Relaxed structures: MgY2ScN

In MgY2ScN, a fraction x of the Mg atoms was replaced by Zn. Every composition used one cell of 10 atoms with 2 of these sites, and the atoms and the lattice relaxed.

MgY2ScN (P4/mmm), relaxed in optB86b-vdW (VASP):
{"group": "P4/mmm", "cell": {"a": 4.916, "c": 4.384}, "sites": [["Mg", "1c", 0.5, 0.5, 0], ["N", "1b", 0, 0, 0.5], ["Sc", "1a", 0, 0, 0], ["Y", "2e", 0, 0.5, 0.5]]}

MgY2ScN (P4/mmm), relaxed in r2SCAN+D3(BJ) (our DFT code):
{"group": "P4/mmm", "cell": {"a": 4.928, "c": 4.38}, "sites": [["Mg", "1c", 0.5, 0.5, 0], ["N", "1b", 0, 0, 0.5], ["Sc", "1a", 0, 0, 0], ["Y", "2e", 0, 0.5, 0.5]]}

MgY2ScN (P4/mmm), relaxed in TM (VASP):
{"group": "P4/mmm", "cell": {"a": 4.924, "c": 4.406}, "sites": [["Mg", "1c", 0.5, 0.5, 0], ["N", "1b", 0, 0, 0.5], ["Sc", "1a", 0, 0, 0], ["Y", "2e", 0, 0.5, 0.5]]}

MgY2ScN (P4/mmm), relaxed in HSE12s (our DFT code):
{"group": "P4/mmm", "cell": {"a": 4.976, "c": 4.347}, "sites": [["Mg", "1c", 0.5, 0.5, 0], ["N", "1b", 0, 0, 0.5], ["Sc", "1a", 0, 0, 0], ["Y", "2e", 0, 0.5, 0.5]]}

MgY2ScN (P4/mmm), relaxed in vdW-DF-C09 (SIESTA):
{"group": "P4/mmm", "cell": {"a": 4.901, "c": 4.37}, "sites": [["Mg", "1c", 0.5, 0.5, 0], ["N", "1b", 0, 0, 0.5], ["Sc", "1a", 0, 0, 0], ["Y", "2e", 0, 0.5, 0.5]]}

MgZnY4Sc2N2 (I4/mmm), unstable to distortion according to a learned potential, relaxed in PBEsol (our DFT code):
{"group": "I4/mmm", "cell": {"a": 6.829, "c": 8.661}, "sites": [["Mg", "2b", 0, 0, 0.5], ["N", "4d", 0, 0.5, 0.25], ["Sc", "4c", 0, 0.5, 0], ["Y", "8f", 0.25, 0.25, 0.25], ["Zn", "2a", 0, 0, 0]]}

MgZnY4Sc2N2 (I4/mmm), unstable to distortion according to a learned potential, relaxed in optB86b-vdW (VASP):
{"group": "I4/mmm", "cell": {"a": 6.857, "c": 8.716}, "sites": [["Mg", "2b", 0, 0, 0.5], ["N", "4d", 0, 0.5, 0.25], ["Sc", "4c", 0, 0.5, 0], ["Y", "8f", 0.25, 0.25, 0.25], ["Zn", "2a", 0, 0, 0]]}

MgZnY4Sc2N2 (I4/mmm), unstable to distortion according to a learned potential, relaxed in r2SCAN+D3(BJ) (our DFT code):
{"group": "I4/mmm", "cell": {"a": 6.864, "c": 8.712}, "sites": [["Mg", "2b", 0, 0, 0.5], ["N", "4d", 0, 0.5, 0.25], ["Sc", "4c", 0, 0.5, 0], ["Y", "8f", 0.25, 0.25, 0.25], ["Zn", "2a", 0, 0, 0]]}

MgZnY4Sc2N2 (I4/mmm), unstable to distortion according to a learned potential, relaxed in HSE06 (our DFT code):
{"group": "I4/mmm", "cell": {"a": 6.919, "c": 8.704}, "sites": [["Mg", "2b", 0, 0, 0.5], ["N", "4d", 0, 0.5, 0.25], ["Sc", "4c", 0, 0.5, 0], ["Y", "8f", 0.25, 0.25, 0.25], ["Zn", "2a", 0, 0, 0]]}

MgZnY4Sc2N2 (I4/mmm), unstable to distortion according to a learned potential, relaxed in HSE12s (our DFT code):
{"group": "I4/mmm", "cell": {"a": 6.93, "c": 8.683}, "sites": [["Mg", "2b", 0, 0, 0.5], ["N", "4d", 0, 0.5, 0.25], ["Sc", "4c", 0, 0.5, 0], ["Y", "8f", 0.25, 0.25, 0.25], ["Zn", "2a", 0, 0, 0]]}

MgZnY4Sc2N2 (I4/mmm), unstable to distortion according to a learned potential, relaxed in vdW-DF-C09 (SIESTA):
{"group": "I4/mmm", "cell": {"a": 6.827, "c": 8.673}, "sites": [["Mg", "2b", 0, 0, 0.5], ["N", "4d", 0, 0.5, 0.25], ["Sc", "4c", 0, 0.5, 0], ["Y", "8f", 0.25, 0.25, 0.25], ["Zn", "2a", 0, 0, 0]]}

ZnY2ScN (P4/mmm), relaxed in optB86b-vdW (VASP):
{"group": "P4/mmm", "cell": {"a": 4.777, "c": 4.334}, "sites": [["N", "1b", 0, 0, 0.5], ["Sc", "1a", 0, 0, 0], ["Y", "2e", 0, 0.5, 0.5], ["Zn", "1c", 0.5, 0.5, 0]]}

ZnY2ScN (P4/mmm), relaxed in r2SCAN+D3(BJ) (our DFT code):
{"group": "P4/mmm", "cell": {"a": 4.774, "c": 4.338}, "sites": [["N", "1b", 0, 0, 0.5], ["Sc", "1a", 0, 0, 0], ["Y", "2e", 0, 0.5, 0.5], ["Zn", "1c", 0.5, 0.5, 0]]}

ZnY2ScN (P4/mmm), relaxed in TM (VASP):
{"group": "P4/mmm", "cell": {"a": 4.782, "c": 4.348}, "sites": [["N", "1b", 0, 0, 0.5], ["Sc", "1a", 0, 0, 0], ["Y", "2e", 0, 0.5, 0.5], ["Zn", "1c", 0.5, 0.5, 0]]}

ZnY2ScN (P4/mmm), relaxed in HSE06 (our DFT code):
{"group": "P4/mmm", "cell": {"a": 4.808, "c": 4.355}, "sites": [["N", "1b", 0, 0, 0.5], ["Sc", "1a", 0, 0, 0], ["Y", "2e", 0, 0.5, 0.5], ["Zn", "1c", 0.5, 0.5, 0]]}

ZnY2ScN (P4/mmm), relaxed in HSE12s (our DFT code):
{"group": "P4/mmm", "cell": {"a": 4.817, "c": 4.346}, "sites": [["N", "1b", 0, 0, 0.5], ["Sc", "1a", 0, 0, 0], ["Y", "2e", 0, 0.5, 0.5], ["Zn", "1c", 0.5, 0.5, 0]]}
